Crystal record: NbRuPtCu (Pmmm)

This crystal was modelled from NbRuNiCu (Pmmm) by replacing Ni by Pt.

Method
The geometry is from PBEsol (VASP, 500 eV cutoff) under symmetry constraints. Values from vdW-DF2 (VASP) and LDA (Quantum ESPRESSO) follow a separate relaxation.

Computing times, on virtual CPUs of a shared Intel Xeon server
Method | k-points | One run
PBEsol (VASP) | 10×9×9 | not given
vdW-DF2 (VASP) | 10×9×9 | not given
LDA (Quantum ESPRESSO) | 10×9×9 | 67 s on 4 CPUs
r2SCAN (VASP) | 10×9×9 | not given
PBEsol+DMFT (w2dynamics) | 14×12×12 | not given
One run is the wall time to compute the 4-atom cell from scratch, at fixed geometry with those k-points, plus any analysis of its bands, orbitals and charges, which differs between methods. DMFT's k-points and times are for primitive cells, which can have fewer atoms, and one run covers its bands and all the iterations of its loop.

The thermal expansion is from quasi-harmonic theory to first order, for the perfect crystal. Against 85 measured crystals, PBEsol's mean coefficient was typically 8% off in insulators and 12% in metals, mostly too low, and one time in ten a quarter off or more. The phonons were computed in supercells, with k-meshes of their own and a smearing of 0.3 eV. The heat capacity is that of harmonic phonons and any free electrons at the static lattice, with the work of expansion. Against 97 measured crystals, PBEsol's heat capacity was typically 1.5% off, and one time in ten 5% or more. The entropy is that of harmonic phonons and any free electrons, at the static lattice. Against 85 measured crystals, PBEsol's entropy was typically 2% off, and one time in ten 6% or more. vdW-DF2 is the second nonlocal van der Waals functional, made for molecules.

Structure
The crystal is orthorhombic (Pmmm). Its primitive cell in fractional coordinates:
a, b, c = 3.61, 3.806, 4.12 Å; α, β, γ = 90°, 90°, 90°
Pt 0.5 0 0.5
Cu 0 0.5 0.5
Nb 0 0 0
Ru 0.5 0.5 0

Properties
Property | PBEsol | vdW-DF2 | LDA
Formation energy (eV/atom) | −0.332 | −0.312 | −0.339
Volume per atom (Å³) | 14.15 | 15.90 | 13.83
Mean linear thermal expansion coefficient at 300 K (10⁻⁶/K) | 8.21 | n/a | n/a
Heat capacity at constant pressure at 300 K (J/(K·mol of atoms)) | 24.2 | n/a | n/a
Entropy at 298.15 K (J/(K·mol of atoms)) | 33.1 | n/a | n/a

It has no band gap in PBEsol, and the states at the Fermi level are mainly Nb d and Ru d. Dynamical mean-field theory (PBEsol+DMFT in w2dynamics; U = 9.4 eV and J = 0.98 eV on Cu d; U = 3 eV and J = 0.48 eV on Nb d; U = 4.7 eV and J = 0.62 eV on Ru d) describes the paramagnet at 600 K. Such results depend on U and J. The paramagnet is a Fermi liquid. It has a mass enhancement of 1.1 and no large unscreened d moment.

Stability
At 0 K, PBEsol finds no imaginary vibration at the zone centre.